Crystal record: Pt2Pb3 (P-3m1)

Pt2Pb3 was derived from Pt2In3 (P-3m1) by replacing In by Pb.

Our DFT code relaxed the cell in r2SCAN, with our DFT code's soft PAW datasets, plane waves to 500 eV, Gaussian smearing of 0.1 eV. A copy was also relaxed with the hybrid HSE06 (our DFT code) and PBEsol (our DFT code).

Computing times, on virtual CPUs of a shared AMD EPYC server
Method | k-points | One run
r2SCAN (our DFT code) | 9×9×6 | 42 s on 1 CPU
r2SCAN (VASP) | 9×9×6 | not given
PBEsol (our DFT code) | 9×9×6 | 26 s on 1 CPU
r2SCAN+SOC (our DFT code) | 9×9×6 | 46 s on 2 CPUs
HSE06 (our DFT code) | 7×7×5 | 35 s on 4 CPUs
HSE12s (our DFT code) | 7×7×5 | 41 s on 4 CPUs
One run is the wall time to compute the 5-atom cell from scratch, at fixed geometry with those k-points, plus any analysis of its bands, orbitals and charges, which differs between methods.

r2SCAN: This metal's shear constants change too much with the k-mesh or smearing to give. HSE06 tends to make a metal's bands too wide and its moments too large, so a GGA is often nearer to measurement. The density of states is a broadened average over interpolated bands, and can be 20% or more from the value at the Fermi level itself.

Property | Method and value
Formation energy (eV/atom) | r2SCAN gives −0.168, HSE06 gives −0.195, PBEsol gives −0.081
Volume per atom (Å³) | r2SCAN gives 24.50, HSE06 gives 24.15, PBEsol gives 23.74
Bulk modulus (GPa) | r2SCAN gives 74, HSE06 gives 77, PBEsol gives 82
Density of states at E_F (states/eV per atom) | r2SCAN gives 0.43, HSE06 gives 0.42, PBEsol gives 0.44
Shear modulus (GPa) | PBEsol gives 17
Debye temperature from elasticity (K) | PBEsol gives 127

It has no band gap in r2SCAN, and the states at the Fermi level are mainly Pb p and Pt d. It has none in HSE06 or HSE12s either. VdW-DF2 in the program VASP disagrees on the volume per atom, giving 29.03 Å³.

At 0 K, PBEsol finds no imaginary vibration at the zone centre, though vdW-DF2 in the program VASP finds almost no stiffness against one strain.

{"space_group": "P-3m1 (No. 164)", "abc_angstrom": [4.627, 4.627, 6.606], "angles": [90, 90, 120], "sites": [["Pb", "1a", 0, 0, 0], ["Pb", "2d", 0.6667, 0.3333, 0.3402], ["Pt", "2d", 0.3333, 0.6667, 0.211]]}